Monoclinic Mo3WPt8 from first principles

Mo3WPt8 was built from WPt2 (Immm) by replacing 75% of the W by Mo in an ordered pattern.

The geometry is from r2SCAN (VASP, 450 eV cutoff) under symmetry constraints. Values from PBEsol (Quantum ESPRESSO) and the machine-learned potential PET-OMAD-S follow a separate relaxation.

Computing times, on virtual CPUs of a shared Intel Xeon server
Method | k-points | One run
r2SCAN (VASP) | 7×6×6 | not given
PBEsol (Quantum ESPRESSO) | 7×6×6 | 5.4 min on 16 CPUs
TM (VASP) | 7×6×6 | not given
PET-OMAD-S | n/a | under 1 s on 1 CPU
One run is the wall time to compute the 12-atom cell from scratch, at fixed geometry with those k-points, plus any analysis of its bands, orbitals and charges, which differs between methods.

The density of states is a broadened average over interpolated bands, and can be 20% or more from the value at the Fermi level itself.

Formation energy (eV/atom): r2SCAN gives −0.378, PBEsol gives −0.396, PET-OMAD-S gives −0.392
Volume per atom (Å³): r2SCAN gives 15.17, PBEsol gives 14.86, PET-OMAD-S gives 14.89
Bulk modulus (GPa): PET-OMAD-S gives 288
Density of states within 0.4 eV of E_F (states/eV per atom): r2SCAN gives 0.55, PBEsol gives 0.56

It has no band gap in r2SCAN, and the states at the Fermi level are mainly Pt d and Mo d. The force field EAM disagrees on the bulk modulus, giving 207 GPa.

At 0 K, PET-OMAD-S finds it unstable, with imaginary vibration at the zone centre (down to 54i cm⁻¹).

The crystal is monoclinic (C2/m). Its primitive cell in extended XYZ format, in Å:
12
Lattice="2.7655 3.9594 0 -4.1473 1.9791 4.1571 4.1473 -1.9791 4.1571" pbc="T T T"
Mo 0 0 0
Mo -1.39 1.982 4.157
Mo 4.156 1.977 4.157
W 1.383 1.98 4.157
Pt 2.76 0.004 2.801
Pt 1.383 1.98 6.954
Pt 0.006 3.956 2.801
Pt 0 0 2.801
Pt 0 0 5.514
Pt 2.76 0.004 5.513
Pt 1.383 1.98 1.36
Pt 0.006 3.956 5.513